Crystal record: HfFeIrCu (F-43m)

This crystal was built from TiFeIrZn (F-43m) by replacing Ti by Hf, then replacing Zn by Cu.

How was it computed?
Our DFT code relaxed the cell in r2SCAN, with our DFT code's soft PAW datasets, plane waves to 500 eV, Gaussian smearing of 0.1 eV. A copy was also relaxed with the hybrid HSE06 (our DFT code) and PBEsol (our DFT code).

Computing times, on virtual CPUs of a shared AMD EPYC server
Method | k-points | One run
r2SCAN (our DFT code) | 10×10×10 | 47 s on 1 CPU
PBEsol (our DFT code) | 10×10×10 | 35 s on 1 CPU
TM (VASP) | 10×10×10 | not given
r2SCAN+rVV10 (our DFT code) | 10×10×10 | 34 s on 1 CPU
HISS (our DFT code) | 8×8×8 | 59 s on 6 CPUs
HSE06 (our DFT code) | 8×8×8 | 63 s on 6 CPUs
PBEsol+DMFT (w2dynamics) | 16×16×16 | not given
One run is the wall time to compute the 4-atom cell from scratch, at fixed geometry with those k-points, plus any analysis of its bands, orbitals and charges, which differs between methods. DMFT's k-points and times are for primitive cells, which can have fewer atoms, and one run covers its bands and all the iterations of its loop.

A machine-learned potential finds that this structure, once disturbed, distorts and gains at least 107 meV per atom. r2SCAN tends to overstate a metal's moments. HSE06 tends to make a metal's bands too wide and its moments too large, so a GGA is often nearer to measurement. Bulk HfFeIrCu was computed with parallel spins. At its relaxed geometry under PBEsol, the lower of two antiparallel starts ends about 30 meV per magnetic atom higher, and no other order was tried. That test may not hold for r2SCAN, which finds much larger moments.

Where are the atoms?
The crystal is cubic (F-43m). Its primitive cell in POSCAR format:
HfFeIrCu
1.0
0 3.0898 3.0898
3.0898 0 3.0898
3.0898 3.0898 0
Hf Fe Cu Ir
1 1 1 1
Direct
0 0 0
0.75 0.75 0.75
0.5 0.5 0.5
0.25 0.25 0.25

What does the calculation predict?
Formation energy (eV/atom): r2SCAN gives −0.182, HSE06 gives −0.157, PBEsol gives −0.180
Spin moment per atom (μB): r2SCAN gives 0.59, HSE06 gives 0.65, PBEsol gives 0.45
Volume per atom (Å³): r2SCAN gives 14.75, HSE06 gives 15.11, PBEsol gives 14.20
Bulk modulus (GPa): PBEsol gives 190

It has no band gap in r2SCAN. It has none in HISS or HSE06 either. Dynamical mean-field theory (PBEsol+DMFT in w2dynamics; U = 6.6 eV and J = 0.82 eV on Fe d) describes the paramagnet at 600 K. Such results depend on U and J. The paramagnet is a metal whose quasiparticles are damped, so its mass enhancement is rough. It has a mass enhancement of 2.6 and unscreened d moments of up to 1.7 μB.

What is known of its stability?
At 0 K, r2SCAN finds it unstable, with imaginary vibration at the zone centre (down to 169i cm⁻¹), though PBEsol finds no imaginary vibration at the zone centre.